TaNb3Cr8 (P-4m2)

This crystal was built from TaCr2 (Fd-3m) by replacing 75% of the Ta by Nb in an ordered pattern.

Our DFT code relaxed the cell in r2SCAN, with our DFT code's soft PAW datasets, plane waves to 500 eV, Gaussian smearing of 0.1 eV. A copy was also relaxed with PBEsol (our DFT code), the machine-learned potential PET-OMat-S and MS-PBEl (VASP).

Computing times, on virtual CPUs of a shared AMD EPYC server
Method | k-points | One run
r2SCAN (our DFT code) | 7×7×5 | 95 s on 1 CPU
PBEsol (our DFT code) | 7×7×5 | 47 s on 1 CPU
MS-PBEl (VASP) | 7×7×5 | not given
r2SCAN+rVV10 (VASP) | 7×7×5 | not given
PET-OMat-S | n/a | under 1 s on 1 CPU
One run is the wall time to compute the 12-atom cell from scratch, at fixed geometry with those k-points, plus any analysis of its bands, orbitals and charges, which differs between methods.

The properties listed below are for a state with no moment on Cr. MS-PBEl is a meta-GGA “made simple”, meant for molecules on metals. The density of states is a broadened average over interpolated bands, and can be 20% or more from the value at the Fermi level itself.

Property | r2SCAN | PBEsol | PET-OMat-S | MS-PBEl
Formation energy (eV/atom) | 0.126 | −0.055 | −0.066 | 0.080
Volume per atom (Å³) | 13.74 | 13.49 | 13.96 | 13.57
Bulk modulus (GPa) | n/a | 250 | 220 | n/a
Density of states within 0.4 eV of E_F (states/eV per atom) | 1.01 | 1.11 | n/a | 1.01
Shear modulus (GPa) | n/a | 71 | 64 | n/a
Debye temperature from elasticity (K) | n/a | 398 | 378 | n/a

It has no band gap in r2SCAN, and the states at the Fermi level are mainly Cr d and Nb d.

At 0 K, r2SCAN finds no imaginary vibration at the zone centre. In r2SCAN it is unstable against its elements.

Tetragonal, P-4m2 (No. 115), with a = 4.882 Å, c = 6.918 Å
Cr 4j (0.250, 0, 0.126), 4k (1/2, 0.250, 0.376)
Nb 2g (0, 1/2, 0.250), 1b (1/2, 1/2, 0)
Ta 1d (0, 0, 1/2)